KSe3Br (R3m)

This crystal was built from KO3Br (R3m) by replacing O by Se.

VASP relaxed the cell in r2SCAN, with PBE PAW potentials (K_sv, Se, Br), a 520 eV cutoff, Gaussian smearing of 0.02 eV. That geometry also served for the hybrid HSE06@PBE (GPAW). A copy was also relaxed with PBEsol (VASP).

Computing times, on virtual CPUs of a shared server
Method | k-points | One run
r2SCAN (VASP) | 6×6×6 | not given
r2SCAN (GPAW) | 6×6×6 | 3.2 min on 2 CPUs
PBEsol (VASP) | 6×6×6 | not given
SCAN (GPAW) | 6×6×6 | 2.6 min on 4 CPUs
HSE06@PBE (GPAW) | 3×3×3 | 32 s on 2 CPUs
One run is the wall time to compute the 5-atom cell from scratch, at fixed geometry with those k-points, plus any analysis of its bands, orbitals and charges, which differs between methods.

An atom moved by 1.1 Å as the cell relaxed, so its bonds may not be those that it was built with. A machine-learned potential finds that this structure, once disturbed, distorts and gains at least 111 meV per atom. The HSE06@PBE k-mesh misses a band edge, which was reached by a step of 0.23 eV along the r2SCAN bands. The formation energy's elemental references include the Br2 molecule.

Property | r2SCAN | HSE06@PBE | PBEsol
Band gap (eV) | 1.18 | 1.99 | 0.80
Formation energy (eV/atom) | −0.459 | n/a | −0.376
Volume per atom (Å³) | 35.29 | n/a | 32.94
Highest TO phonon at Γ (cm⁻¹) | n/a | n/a | 289

In r2SCAN the gap is indirect; the valence edge is mainly Se p; the conduction edge is mainly Se p. The machine-learned potential SevenNet-l3i5 has no result, as it relaxes the crystal to another structure.

At 0 K, PBEsol finds it unstable, with imaginary vibration at the zone centre (down to 39i cm⁻¹).

data_KSe3Br
_symmetry_space_group_name_H-M 'R3m'
_symmetry_Int_Tables_number 160
_cell_length_a 7.797
_cell_length_b 7.797
_cell_length_c 10.055
_cell_angle_alpha 90
_cell_angle_beta 90
_cell_angle_gamma 120
loop_
_atom_site_label
_atom_site_fract_x
_atom_site_fract_y
_atom_site_fract_z
Se1 0.1029 0.2059 0.2283
K1 0 0 0.9216
Br1 0 0 0.6084

K has 1 Br at 3.15 and 3 Se at 3.38 Å.